Relaxed structures: BeCN2

In BeCN2, a fraction x of the C atoms was replaced by Si. Every composition used one cell of 16 atoms with 4 of these sites, and the atoms and the lattice relaxed.

BeCN2 (I-42d), relaxed in SG4 (VASP):
{"group": "I-42d", "cell": {"a": 3.74, "c": 6.913}, "sites": [["Be", "4a", 0, 0, 0], ["C", "4b", 0, 0, 0.5], ["N", "8d", 0.2034, 0.25, 0.625]]}

Be4SiC3N8 (C2), relaxed in HSE06 (VASP):
{"group": "C2", "cell": {"a": 5.397, "b": 7.244, "c": 5.407, "beta": 90.13}, "sites": [["Be", "2a", 0, 0.9979, 0], ["Be", "2b", 0, 0.5005, 0.5], ["Be", "4c", 0.2478, 0.7499, 0.7454], ["C", "2b", 0, 0.0026, 0.5], ["C", "4c", 0.2409, 0.7506, 0.2641], ["N", "4c", 0.0253, 0.6331, 0.2552], ["N", "4c", 0.0264, 0.1263, 0.7234], ["N", "4c", 0.2281, 0.8806, 0.4799], ["N", "4c", 0.2498, 0.3597, 0.9659], ["Si", "2a", 0, 0.4985, 0]]}

Be4SiC3N8 (C2), relaxed in PBEsol (Quantum ESPRESSO):
{"group": "C2", "cell": {"a": 5.413, "b": 7.266, "c": 5.424, "beta": 90.13}, "sites": [["Be", "2a", 0, 0.9984, 0], ["Be", "2b", 0, 0.4999, 0.5], ["Be", "4c", 0.2482, 0.7499, 0.7458], ["C", "2b", 0, 0.0026, 0.5], ["C", "4c", 0.2406, 0.7507, 0.2643], ["N", "4c", 0.0252, 0.6333, 0.256], ["N", "4c", 0.0263, 0.1262, 0.7234], ["N", "4c", 0.228, 0.8808, 0.4801], ["N", "4c", 0.2495, 0.8593, 0.0343], ["Si", "2a", 0, 0.4986, 0]]}

Be4SiC3N8 (C2), relaxed in r2SCAN (VASP):
{"group": "C2", "cell": {"a": 5.422, "b": 7.281, "c": 5.43, "beta": 90.12}, "sites": [["Be", "2a", 0, 0.9974, 0], ["Be", "2b", 0, 0.5011, 0.5], ["Be", "4c", 0.2475, 0.7498, 0.7449], ["C", "2b", 0, 0.0027, 0.5], ["C", "4c", 0.2406, 0.7508, 0.2633], ["N", "4c", 0.025, 0.6329, 0.2547], ["N", "4c", 0.0251, 0.126, 0.7244], ["N", "4c", 0.229, 0.8804, 0.4805], ["N", "4c", 0.2496, 0.3603, 0.967], ["Si", "2a", 0, 0.4984, 0]]}

Be4SiC3N8 (C2), relaxed in SG4 (VASP):
{"group": "C2", "cell": {"a": 5.4, "b": 7.247, "c": 5.412, "beta": 90.13}, "sites": [["Be", "2a", 0, 0.9987, 0], ["Be", "2b", 0, 0.4996, 0.5], ["Be", "4c", 0.2484, 0.75, 0.746], ["C", "2b", 0, 0.0026, 0.5], ["C", "4c", 0.2406, 0.7507, 0.2646], ["N", "4c", 0.0252, 0.6333, 0.2562], ["N", "4c", 0.0265, 0.1263, 0.7232], ["N", "4c", 0.228, 0.8808, 0.4802], ["N", "4c", 0.2494, 0.8592, 0.0346], ["Si", "2a", 0, 0.4986, 0]]}

Be2SiCN4 (I-4), relaxed in HSE06 (VASP):
{"group": "I-4", "cell": {"a": 3.891, "c": 7.56}, "sites": [["Be", "2b", 0, 0, 0.5], ["Be", "2c", 0, 0.5, 0.25], ["C", "2a", 0, 0, 0], ["N", "8g", 0.2189, 0.779, 0.1156], ["Si", "2d", 0, 0.5, 0.75]]}

Be2SiCN4 (I-4), relaxed in PBEsol (Quantum ESPRESSO):
{"group": "I-4", "cell": {"a": 3.902, "c": 7.588}, "sites": [["Be", "2b", 0, 0, 0.5], ["Be", "2c", 0, 0.5, 0.25], ["C", "2a", 0, 0, 0], ["N", "8g", 0.2182, 0.2217, 0.1153], ["Si", "2d", 0, 0.5, 0.75]]}

Be2SiCN4 (I-4), relaxed in r2SCAN (VASP):
{"group": "I-4", "cell": {"a": 3.908, "c": 7.586}, "sites": [["Be", "2a", 0, 0, 0], ["Be", "2d", 0, 0.5, 0.75], ["C", "2b", 0, 0, 0.5], ["N", "8g", 0.22, 0.7784, 0.616], ["Si", "2c", 0, 0.5, 0.25]]}

Be2SiCN4 (I-4), relaxed in SG4 (VASP):
{"group": "I-4", "cell": {"a": 3.892, "c": 7.571}, "sites": [["Be", "2a", 0, 0, 0], ["Be", "2d", 0, 0.5, 0.75], ["C", "2b", 0, 0, 0.5], ["N", "8g", 0.2179, 0.2217, 0.6153], ["Si", "2c", 0, 0.5, 0.25]]}

Be4Si3CN8 (C2), relaxed in HSE06 (VASP):
{"group": "C2", "cell": {"a": 5.616, "b": 7.822, "c": 5.628, "beta": 90.09}, "sites": [["Be", "2a", 0, 0.003, 0], ["Be", "2b", 0, 0.4953, 0.5], ["Be", "4c", 0.2463, 0.2504, 0.2438], ["C", "2a", 0, 0.5032, 0], ["N", "4c", 0.001, 0.1228, 0.2504], ["N", "4c", 0.0021, 0.6179, 0.2175], ["N", "4c", 0.2209, 0.3903, 0.0014], ["N", "4c", 0.2462, 0.8686, 0.4963], ["Si", "2b", 0, 0.9978, 0.5], ["Si", "4c", 0.245, 0.2503, 0.7628]]}

Be4Si3CN8 (C2), relaxed in PBEsol (Quantum ESPRESSO):
{"group": "C2", "cell": {"a": 5.631, "b": 7.85, "c": 5.643, "beta": 90.09}, "sites": [["Be", "2a", 0, 0.0024, 0], ["Be", "2b", 0, 0.4958, 0.5], ["Be", "4c", 0.2465, 0.2504, 0.2435], ["C", "2a", 0, 0.5032, 0], ["N", "4c", 0.0014, 0.6177, 0.2176], ["N", "4c", 0.0019, 0.1228, 0.2496], ["N", "4c", 0.2208, 0.3907, 0.002], ["N", "4c", 0.247, 0.8685, 0.4972], ["Si", "2b", 0, 0.9978, 0.5], ["Si", "4c", 0.2451, 0.2503, 0.7629]]}

Be4Si3CN8 (C2), relaxed in r2SCAN (VASP):
{"group": "C2", "cell": {"a": 5.637, "b": 7.846, "c": 5.648, "beta": 90.09}, "sites": [["Be", "2a", 0, 0.0035, 0], ["Be", "2b", 0, 0.4949, 0.5], ["Be", "4c", 0.246, 0.2503, 0.244], ["C", "2a", 0, 0.5031, 0], ["N", "4c", 0.0005, 0.1229, 0.2508], ["N", "4c", 0.0023, 0.6183, 0.2185], ["N", "4c", 0.2218, 0.3896, 0.0011], ["N", "4c", 0.2459, 0.8689, 0.4959], ["Si", "2b", 0, 0.9979, 0.5], ["Si", "4c", 0.2451, 0.2503, 0.7623]]}

Be4Si3CN8 (C2), relaxed in SG4 (VASP):
{"group": "C2", "cell": {"a": 5.616, "b": 7.832, "c": 5.629, "beta": 90.09}, "sites": [["Be", "2a", 0, 0.0021, 0], ["Be", "2b", 0, 0.4961, 0.5], ["Be", "4c", 0.2466, 0.2504, 0.2434], ["C", "2a", 0, 0.5032, 0], ["N", "4c", 0.0012, 0.6177, 0.2174], ["N", "4c", 0.0021, 0.1227, 0.2494], ["N", "4c", 0.2206, 0.3908, 0.0022], ["N", "4c", 0.2472, 0.8684, 0.4974], ["Si", "2b", 0, 0.9978, 0.5], ["Si", "4c", 0.2451, 0.2503, 0.763]]}

BeSiN2 (I-42d), relaxed in HSE06 (VASP):
{"group": "I-42d", "cell": {"a": 4.04, "c": 8.102}, "sites": [["Be", "4a", 0, 0, 0], ["N", "8d", 0.2445, 0.25, 0.625], ["Si", "4b", 0, 0, 0.5]]}

BeSiN2 (I-42d), relaxed in SG4 (VASP):
{"group": "I-42d", "cell": {"a": 4.04, "c": 8.111}, "sites": [["Be", "4a", 0, 0, 0], ["N", "8d", 0.2466, 0.25, 0.625], ["Si", "4b", 0, 0, 0.5]]}
